Relaxed structures: Cr2O3

One point defect at a time was put into Cr2O3: Cr vacancy; Li interstitial; F interstitial. The perfect cell has 40 atoms. Its lattice was held, and the atoms relaxed.

A neutral F interstitial in Cr2O3 (R-3c), 40-atom cell, spin-polarized, relaxed in PBEsol (VASP):
{"group": "R3", "cell": {"a": 9.694, "c": 13.737}, "sites": [["Cr", "3a", 0, 0, 0.1614], ["Cr", "3a", 0, 0, 0.36], ["Cr", "3a", 0, 0, 0.6523], ["Cr", "3a", 0, 0, 0.8386], ["Cr", "9b", 0.007, 0.5047, 0.8464], ["Cr", "9b", 0.0097, 0.5052, 0.655], ["Cr", "9b", 0.1674, 0.3376, 0.4877], ["Cr", "9b", 0.1693, 0.3401, 0.6774], ["F", "3a", 0, 0, 0.4908], ["O", "9b", 0.0025, 0.8437, 0.7465], ["O", "9b", 0.005, 0.3479, 0.7528], ["O", "9b", 0.008, 0.8379, 0.0852], ["O", "9b", 0.0085, 0.1899, 0.5895], ["O", "9b", 0.0141, 0.6764, 0.5802], ["O", "9b", 0.1471, 0.6757, 0.0737], ["O", "9b", 0.1545, 0.0015, 0.2569], ["O", "9b", 0.1715, 0.4949, 0.5809]]}
